Relaxed structures: Cd5S3Se2

Biaxial strain was applied to Cd5S3Se2 in the (0001) plane. Positive strain is tensile. Indices refer to the conventional cell of the ordered crystal (R3m). On the cubic axes of the simpler crystal in which S and Se aren't told apart, (0001) is of the type {111}. The atoms and the rest of the lattice relaxed, so that the only stress is the imposed one.

Cd5S3Se2 (R3m), +1% biaxial strain in the (0001) plane, relaxed in PBEsol (VASP):
{"group": "R3m", "cell": {"a": 4.236, "c": 50.994}, "sites": [["Cd", "3a", 0, 0, 0.0014], ["Cd", "3a", 0, 0, 0.2003], ["Cd", "3a", 0, 0, 0.3991], ["Cd", "3a", 0, 0, 0.598], ["Cd", "3a", 0, 0, 0.8025], ["S", "3a", 0, 0, 0.1506], ["S", "3a", 0, 0, 0.3495], ["S", "3a", 0, 0, 0.5484], ["Se", "3a", 0, 0, 0.7507], ["Se", "3a", 0, 0, 0.9496]]}

Cd5S3Se2 (R3m), +1% biaxial strain in the (0001) plane, relaxed in LDA (CP2K):
{"group": "R3m", "cell": {"a": 4.209, "c": 50.63}, "sites": [["Cd", "3a", 0, 0, 0.1977], ["Cd", "3a", 0, 0, 0.4018], ["Cd", "3a", 0, 0, 0.6008], ["Cd", "3a", 0, 0, 0.7997], ["Cd", "3a", 0, 0, 0.9987], ["S", "3a", 0, 0, 0.4515], ["S", "3a", 0, 0, 0.6505], ["S", "3a", 0, 0, 0.8495], ["Se", "3a", 0, 0, 0.0504], ["Se", "3a", 0, 0, 0.2494]]}

Cd5S3Se2 (R3m), +2% biaxial strain in the (0001) plane, relaxed in PBEsol (VASP):
{"group": "R3m", "cell": {"a": 4.278, "c": 50.54}, "sites": [["Cd", "3a", 0, 0, 0.1973], ["Cd", "3a", 0, 0, 0.4018], ["Cd", "3a", 0, 0, 0.6007], ["Cd", "3a", 0, 0, 0.7995], ["Cd", "3a", 0, 0, 0.9983], ["S", "3a", 0, 0, 0.4518], ["S", "3a", 0, 0, 0.6508], ["S", "3a", 0, 0, 0.8497], ["Se", "3a", 0, 0, 0.0507], ["Se", "3a", 0, 0, 0.2496]]}

Cd5S3Se2 (R3m), +2% biaxial strain in the (0001) plane, relaxed in LDA (CP2K):
{"group": "R3m", "cell": {"a": 4.251, "c": 50.176}, "sites": [["Cd", "3a", 0, 0, 0.1974], ["Cd", "3a", 0, 0, 0.4016], ["Cd", "3a", 0, 0, 0.6006], ["Cd", "3a", 0, 0, 0.7994], ["Cd", "3a", 0, 0, 0.9984], ["S", "3a", 0, 0, 0.4518], ["S", "3a", 0, 0, 0.6508], ["S", "3a", 0, 0, 0.8497], ["Se", "3a", 0, 0, 0.0507], ["Se", "3a", 0, 0, 0.2496]]}

Cd5S3Se2 (R3m), +3% biaxial strain in the (0001) plane, relaxed in PBEsol (VASP):
{"group": "R3m", "cell": {"a": 4.32, "c": 50.096}, "sites": [["Cd", "3a", 0, 0, 0.197], ["Cd", "3a", 0, 0, 0.4015], ["Cd", "3a", 0, 0, 0.6004], ["Cd", "3a", 0, 0, 0.7992], ["Cd", "3a", 0, 0, 0.9981], ["S", "3a", 0, 0, 0.4521], ["S", "3a", 0, 0, 0.651], ["S", "3a", 0, 0, 0.8499], ["Se", "3a", 0, 0, 0.0509], ["Se", "3a", 0, 0, 0.2498]]}

Cd5S3Se2 (R3m), +3% biaxial strain in the (0001) plane, relaxed in LDA (CP2K):
{"group": "R3m", "cell": {"a": 4.293, "c": 49.731}, "sites": [["Cd", "3a", 0, 0, 0.0018], ["Cd", "3a", 0, 0, 0.2008], ["Cd", "3a", 0, 0, 0.3997], ["Cd", "3a", 0, 0, 0.5987], ["Cd", "3a", 0, 0, 0.8028], ["S", "3a", 0, 0, 0.15], ["S", "3a", 0, 0, 0.349], ["S", "3a", 0, 0, 0.548], ["Se", "3a", 0, 0, 0.7501], ["Se", "3a", 0, 0, 0.9491]]}

Cd5S3Se2 (R3m), +3% biaxial strain in the (0001) plane, other dimensions held, relaxed in PBEsol (VASP):
{"group": "R3m", "cell": {"a": 4.32, "c": 51.456}, "sites": [["Cd", "3a", 0, 0, 0.1975], ["Cd", "3a", 0, 0, 0.4018], ["Cd", "3a", 0, 0, 0.6008], ["Cd", "3a", 0, 0, 0.7997], ["Cd", "3a", 0, 0, 0.9986], ["S", "3a", 0, 0, 0.4516], ["S", "3a", 0, 0, 0.6505], ["S", "3a", 0, 0, 0.8495], ["Se", "3a", 0, 0, 0.0506], ["Se", "3a", 0, 0, 0.2495]]}

Cd5S3Se2 (R3m), +3% biaxial strain in the (0001) plane, other dimensions held, relaxed in LDA (CP2K):
{"group": "R3m", "cell": {"a": 4.293, "c": 51.092}, "sites": [["Cd", "3a", 0, 0, 0.0013], ["Cd", "3a", 0, 0, 0.2004], ["Cd", "3a", 0, 0, 0.3993], ["Cd", "3a", 0, 0, 0.5983], ["Cd", "3a", 0, 0, 0.8023], ["S", "3a", 0, 0, 0.1504], ["S", "3a", 0, 0, 0.3495], ["S", "3a", 0, 0, 0.5485], ["Se", "3a", 0, 0, 0.7504], ["Se", "3a", 0, 0, 0.9494]]}
